Tetragonal PdNi4AlP from first principles

The starting structure is a calculated one from the Open Quantum Materials Database.

We optimised the atoms and lattice with plane-wave r2SCAN, keeping the symmetry. For comparison we relaxed it with PBEsol.

Computing times, on virtual CPUs of a shared AMD EPYC server
Method | k-points | One run
r2SCAN | 11×11×6 | 60 s on 1 CPU
PBEsol | 11×11×6 | 39 s on 1 CPU
r2SCAN+rVV10 | 11×11×6 | 32 s on 1 CPU
HSE06 | 9×9×5 | 53 s on 4 CPUs
HISS | 9×9×5 | 43 s on 4 CPUs
PBEsol+DMFT (w2dynamics) | 14×14×8 | not given
One run is the wall time to compute the 7-atom cell from scratch, at fixed geometry with those k-points, plus any analysis of its bands, orbitals and charges, which differs between methods. DMFT's k-points and times are for primitive cells, which can have fewer atoms, and one run covers its bands and all the iterations of its loop.

The properties listed below are for a state with no moment on Ni. The formation energy's elemental references include orthorhombic P. The resistivity is only the part that phonons cause in a perfect, ordered crystal, by the Boltzmann equation with harmonic phonons and no thermal expansion. In tests, half of 74 compounds measured 1.1 to 2 times r2SCAN's value, or 1.2 to 2.1 times PBEsol's, in part from their defects. A quarter measured more, carbides often several times as much, and a few about a third less than was computed. The mean over directions is the inverse of the mean conductivity, and is near a polycrystal's value.

Property | Method and value
Formation energy (eV/atom) | r2SCAN gives −0.573, PBEsol gives −0.608
Volume per atom (Å³) | r2SCAN gives 11.88, PBEsol gives 11.78
Resistivity from phonons at 300 K (mean over directions), in μΩ cm | r2SCAN gives 11.9, PBEsol gives 12.0
Bulk modulus (GPa) | PBEsol gives 206

It has no band gap in r2SCAN, and the states at the Fermi level are mainly Ni d. It has none in HSE06 or HISS either. Dynamical mean-field theory (PBEsol+DMFT in w2dynamics; U = 8.5 eV and J = 0.93 eV on Ni d; U = 5.1 eV and J = 0.7 eV on Pd d; a static U of 2 eV on P p) describes the paramagnet at 600 K. Such results depend on U and J, and some true Mott insulators stay metals. The paramagnet is a Fermi liquid. It has a mass enhancement of 1.3 and no large unscreened d moment.

At 0 K, r2SCAN finds no imaginary vibration in a supercell of 224 atoms, though the machine-learned potential SevenNet-0 finds it unstable, with imaginary vibration in a supercell of 56 atoms (down to 58i cm⁻¹).

The crystal is tetragonal, P4/mmm (No. 123), with a = 3.618 Å, c = 6.356 Å. Its sites are Al 1c (1/2, 1/2, 0); P 1b (0, 0, 1/2); Ni 4i (0, 1/2, 0.298); Pd 1a (0, 0, 0).